Relaxed structures: MnPt3

In MnPt3, the spins of the Mn atoms were started parallel, alternating in sign from one plane of Mn to the next, or absent. The atoms, the lattice and the sizes of the moments relaxed in each state.

MnPt3 (Pm-3m), spins ferromagnetic, relaxed in PBEsol (GPAW):
{"group": "Pm-3m", "cell": {"a": 3.876}, "sites": [["Mn", "1a", 0, 0, 0], ["Pt", "3c", 0, 0.5, 0.5]]}

MnPt3 (Pm-3m), spins ferromagnetic, relaxed in optB88-vdW (VASP):
{"group": "Pm-3m", "cell": {"a": 3.932}, "sites": [["Mn", "1a", 0, 0, 0], ["Pt", "3c", 0, 0.5, 0.5]]}

MnPt3 (started in Pm-3m), spins alternating (001) planes, relaxed in PBEsol (GPAW):
{"group": "P4/mmm", "cell": {"a": 3.871, "c": 3.884}, "sites": [["Mn", "1a", 0, 0, 0], ["Pt", "1c", 0.5, 0.5, 0], ["Pt", "2e", 0, 0.5, 0.5]]}

MnPt3 (started in Pm-3m), spins alternating (001) planes, relaxed in optB88-vdW (VASP):
{"group": "P4/mmm", "cell": {"a": 3.928, "c": 3.939}, "sites": [["Mn", "1a", 0, 0, 0], ["Pt", "1c", 0.5, 0.5, 0], ["Pt", "2e", 0, 0.5, 0.5]]}

MnPt3 (started in Pm-3m), spins alternating (110) planes, relaxed in PBEsol (GPAW):
{"group": "P4/mmm", "cell": {"a": 3.873, "c": 3.876}, "sites": [["Mn", "1a", 0, 0, 0], ["Pt", "1c", 0.5, 0.5, 0], ["Pt", "2e", 0, 0.5, 0.5]]}

MnPt3 (started in Pm-3m), spins alternating (110) planes, relaxed in optB88-vdW (VASP):
{"group": "P4/mmm", "cell": {"a": 3.933, "c": 3.927}, "sites": [["Mn", "1a", 0, 0, 0], ["Pt", "1c", 0.5, 0.5, 0], ["Pt", "2e", 0, 0.5, 0.5]]}

MnPt3 (Pm-3m), spins alternating (111) planes, relaxed in PBEsol (GPAW):
{"group": "Pm-3m", "cell": {"a": 3.876}, "sites": [["Mn", "1a", 0, 0, 0], ["Pt", "3c", 0, 0.5, 0.5]]}

MnPt3 (Pm-3m), spins alternating (111) planes, relaxed in optB88-vdW (VASP):
{"group": "Pm-3m", "cell": {"a": 3.935}, "sites": [["Mn", "1a", 0, 0, 0], ["Pt", "3c", 0, 0.5, 0.5]]}

MnPt3 (Pm-3m), no spin, relaxed in PBEsol (GPAW):
{"group": "Pm-3m", "cell": {"a": 3.823}, "sites": [["Mn", "1a", 0, 0, 0], ["Pt", "3c", 0, 0.5, 0.5]]}

MnPt3 (Pm-3m), no spin, relaxed in optB88-vdW (VASP):
{"group": "Pm-3m", "cell": {"a": 3.876}, "sites": [["Mn", "1a", 0, 0, 0], ["Pt", "3c", 0, 0.5, 0.5]]}
